NaTl2GaF6 (P-3m1)

NaTl2GaF6 was derived from LiTl2GaF6 (P-3m1) by replacing Li by Na.

The geometry is from r2SCAN (our DFT code, 500 eV cutoff) under symmetry constraints. Single-point runs followed with the hybrid HSE06 (our DFT code). Values from PBEsol (our DFT code) and the machine-learned potential PET-MAD-S 1.6 follow a separate relaxation.

Computing times, on virtual CPUs of a shared Intel Xeon server
Method | k-points | One run
r2SCAN (our DFT code) | 5×5×5 | 35 s on 1 CPU
PBEsol (our DFT code) | 5×5×5 | 25 s on 1 CPU
MS2 (GPAW) | 5×5×5 | not given
TASK (VASP) | 5×5×5 | not given
HSE06 (our DFT code) | 3×3×3 | 60 s on 1 CPU
HSE06+BSE (VASP) | 5×5×5 | not given
PET-MAD-S 1.6 | n/a | under 1 s on 1 CPU
One run is the wall time to compute the 10-atom cell from scratch, at fixed geometry with those k-points, plus any analysis of its bands, orbitals and charges, which differs between methods. The time of a method with +BSE in its name includes its semilocal bands and screening, but not the run whose gap it borrows.

Spin-orbit coupling is left out of the properties listed below, though the crystal holds Tl.

The crystal is trigonal (P-3m1). Its primitive cell in POSCAR format:
NaTl2GaF6
1.0
5.9998 0 0
-2.9999 5.196 0
0 0 5.708
Na F Ga Tl
1 6 1 2
Direct
0 0 0
0.1475 0.8525 0.6959
0.8525 0.1475 0.3041
0.1475 0.295 0.6959
0.8525 0.705 0.3041
0.705 0.8525 0.6959
0.295 0.1475 0.3041
0 0 0.5
0.3333 0.6667 0.3395
0.6667 0.3333 0.6605

At 0 K, r2SCAN finds no imaginary vibration at the zone centre.

Property | r2SCAN | HSE06 | PBEsol | PET-MAD-S 1.6
Band gap (eV) | 5.38 | 6.10 | 4.69 | n/a
Formation energy (eV/atom) | −2.547 | n/a | −2.310 | −2.572
Volume per atom (Å³) | 17.79 | n/a | 18.33 | 17.71
Mean static permittivity | 14.1 | n/a | 16.3 | n/a
Bulk modulus (GPa) | n/a | n/a | 12 | 14
Harmonic-mean electron mass (m_e) | 0.652 | n/a | 0.655 | n/a
Mean electronic permittivity | 2.49 | n/a | 2.56 | n/a
Shear modulus (GPa) | n/a | n/a | 8 | 9
Debye temperature from elasticity (K) | n/a | n/a | 149 | 157
Highest TO phonon at Γ (cm⁻¹) | 511 | n/a | 493 | 508

In r2SCAN the gap is nearly direct; the valence edge is mainly Tl s and F p. Excitons were added by the Bethe-Salpeter equation (HSE06+BSE, in VASP), on PBEsol bands moved rigidly to the gap of HSE06. In tests, such excitons' binding energies lay up to 35% above those of published calculations. The ions are held still. In a polar crystal their screening weakens the real binding, at times severalfold if it is well under 1 eV. The equation's k-mesh and limited bands can put its refractive index 5% off, or 10% near the absorption edge. HSE06's gap is often 1 to 3 eV too narrow in a wide-gap crystal, and about 1 eV in a thin film, which puts the excitons too low by as much, and an index up to 15% too high. In HSE06+BSE, the lowest direct exciton's binding energy is 1.21 eV, the lowest bright exciton's energy is 4.91 eV and the mean refractive index at 589 nm is 1.80. The binding energy counts from the smallest direct gap, and that exciton is bright.